Relaxed structures: PbTiO3

Shear strain was applied to PbTiO3 between [001] and [100]. The strain is the decrease of the right angle between them, in hundredths of a radian. Only the atoms relaxed in the strained cells.

PbTiO3 (P4mm), relaxed in rMS-RPBEl (VASP):
{"group": "P4mm", "cell": {"a": 3.848, "c": 4.737}, "sites": [["O", "1b", 0.5, 0.5, 0.8509], ["O", "2c", 0, 0.5, 0.3728], ["Pb", "1a", 0, 0, 0.0406], ["Ti", "1b", 0.5, 0.5, 0.4816]]}

PbTiO3 (P4mm), +0.75% shear strain between [001] and [100], relaxed in r2SCAN (our DFT code) (doubtful: two programs disagree under PBEsol):
{"group": "Pm", "cell": {"a": 3.842, "b": 3.842, "c": 4.486, "beta": 90.43}, "sites": [["O", "1a", 0.4984, 0, 0.6253], ["O", "1b", 0.4986, 0.5, 0.1343], ["O", "1b", 0.9995, 0.5, 0.6253], ["Pb", "1a", 0.0031, 0, 0.9739], ["Ti", "1b", 0.5004, 0.5, 0.5224]]}

PbTiO3 (P4mm), +0.75% shear strain between [001] and [100], relaxed in PBEsol (our DFT code) (doubtful: two programs disagree under PBEsol):
{"group": "Pm", "cell": {"a": 3.86, "b": 3.86, "c": 4.262, "beta": 90.43}, "sites": [["O", "1a", 0.4979, 0, 0.6201], ["O", "1b", 0.4987, 0.5, 0.1182], ["O", "1b", 0.9992, 0.5, 0.6201], ["Pb", "1a", 0.0034, 0, 0.9913], ["Ti", "1b", 0.5008, 0.5, 0.5315]]}

PbTiO3 (P4mm), +0.75% shear strain between [001] and [100], relaxed in rMS-RPBEl (VASP):
{"group": "Pm", "cell": {"a": 3.848, "b": 3.848, "c": 4.739, "beta": 90.43}, "sites": [["O", "1a", 0.4987, 0, 0.6272], ["O", "1b", 0.4981, 0.5, 0.1492], ["O", "1b", 0.9998, 0.5, 0.6272], ["Pb", "1a", 0.0033, 0, 0.9593], ["Ti", "1b", 0.5001, 0.5, 0.5183]]}

PbTiO3 (P4mm), +1.5% shear strain between [001] and [100], relaxed in r2SCAN (our DFT code) (doubtful: two programs disagree under PBEsol):
{"group": "Pm", "cell": {"a": 3.842, "b": 3.842, "c": 4.487, "beta": 90.86}, "sites": [["O", "1a", 0.4968, 0, 0.6252], ["O", "1b", 0.4973, 0.5, 0.1343], ["O", "1b", 0.9989, 0.5, 0.6253], ["Pb", "1a", 0.0062, 0, 0.9739], ["Ti", "1b", 0.5008, 0.5, 0.5225]]}

PbTiO3 (P4mm), +1.5% shear strain between [001] and [100], relaxed in PBEsol (our DFT code) (doubtful: two programs disagree under PBEsol):
{"group": "Pm", "cell": {"a": 3.86, "b": 3.86, "c": 4.262, "beta": 90.86}, "sites": [["O", "1a", 0.4958, 0, 0.62], ["O", "1b", 0.4974, 0.5, 0.1182], ["O", "1b", 0.9984, 0.5, 0.6201], ["Pb", "1a", 0.0067, 0, 0.9914], ["Ti", "1b", 0.5017, 0.5, 0.5315]]}

PbTiO3 (P4mm), +1.5% shear strain between [001] and [100], relaxed in rMS-RPBEl (VASP):
{"group": "Pm", "cell": {"a": 3.848, "b": 3.848, "c": 4.739, "beta": 90.86}, "sites": [["O", "1a", 0.4974, 0, 0.6272], ["O", "1b", 0.4962, 0.5, 0.1492], ["O", "1b", 0.9995, 0.5, 0.6271], ["Pb", "1a", 0.0067, 0, 0.9594], ["Ti", "1b", 0.5003, 0.5, 0.5183]]}

PbTiO3 (P4mm), +2.25% shear strain between [001] and [100], relaxed in r2SCAN (our DFT code) (doubtful: two programs disagree under PBEsol):
{"group": "Pm", "cell": {"a": 3.842, "b": 3.842, "c": 4.487, "beta": 91.29}, "sites": [["O", "1a", 0.4952, 0, 0.6252], ["O", "1b", 0.496, 0.5, 0.1342], ["O", "1b", 0.9984, 0.5, 0.6253], ["Pb", "1a", 0.0092, 0, 0.974], ["Ti", "1b", 0.5012, 0.5, 0.5225]]}

PbTiO3 (P4mm), +2.25% shear strain between [001] and [100], relaxed in PBEsol (our DFT code) (doubtful: two programs disagree under PBEsol):
{"group": "Pm", "cell": {"a": 3.86, "b": 3.86, "c": 4.262, "beta": 91.29}, "sites": [["O", "1a", 0.4938, 0, 0.6199], ["O", "1b", 0.4961, 0.5, 0.1182], ["O", "1b", 0.9977, 0.5, 0.6201], ["Pb", "1a", 0.01, 0, 0.9915], ["Ti", "1b", 0.5024, 0.5, 0.5316]]}

PbTiO3 (P4mm), +2.25% shear strain between [001] and [100], relaxed in rMS-RPBEl (VASP):
{"group": "Pm", "cell": {"a": 3.848, "b": 3.848, "c": 4.74, "beta": 91.3}, "sites": [["O", "1a", 0.496, 0, 0.6271], ["O", "1b", 0.4942, 0.5, 0.1491], ["O", "1b", 0.9992, 0.5, 0.6271], ["Pb", "1a", 0.0102, 0, 0.9595], ["Ti", "1b", 0.5004, 0.5, 0.5184]]}
